Computed properties of Cs2PNO6 (Pm)

Cs2PNO6 was built from K2PNO6 (Pm; itself made from KNO3 by substitution) by replacing K by Cs.

PBEsol: plane-wave DFT (GPAW), gave the structure
HSE06@PBE: hybrid DFT (GPAW), at the PBEsol geometry
SevenNet-0: machine-learned potential, relaxed for itself
r2SCAN: meta-GGA DFT (VASP), at the PBEsol geometry

Computing times, on virtual CPUs of a shared server
Method | k-points | One run
PBEsol (GPAW) | 6×5×4 | 3.5 min on 6 CPUs
r2SCAN (VASP) | 6×5×4 | not given
HSE06@PBE (GPAW) | 4×3×2 | 3.4 min on 4 CPUs
SevenNet-0 | n/a | under 1 s on 1 CPU
One run is the wall time to compute the 10-atom cell from scratch, at fixed geometry with those k-points, plus any analysis of its bands, orbitals and charges, which differs between methods.

The formation energy's elemental references include orthorhombic P.

The crystal is monoclinic (Pm). Its primitive cell in POSCAR format:
Cs2PNO6
1.0
-5.0869 0 0.0423
0 -5.9996 0
2.8435 0 7.304
N O P Cs
1 6 1 2
Direct
0.7724 0 0.7647
0.3058 0.7164 0.1712
0.3058 0.2836 0.1712
0.0644 0.5 0.3621
0.9041 0 0.6557
0.7081 0.8181 0.8201
0.7081 0.1819 0.8201
0.2301 0.5 0.2372
0.8156 0 0.2329
0.1855 0.5 0.7648

N has 3 O at 1.26 Å.

At 0 K, SevenNet-0 finds no imaginary vibration in a supercell of 80 atoms.

Property | Method and value
Band gap (eV) | PBEsol gives 3.04, HSE06@PBE gives 5.09, r2SCAN gives 3.63
Formation energy (eV/atom) | PBEsol gives −1.571, SevenNet-0 gives −1.569
Volume per atom (Å³) | PBEsol gives 22.36, SevenNet-0 gives 23.44
Bulk modulus (GPa) | SevenNet-0 gives 14
Harmonic-mean electron mass (m_e) | PBEsol gives 1.031

In PBEsol the gap is nearly direct; the valence edge is mainly O p.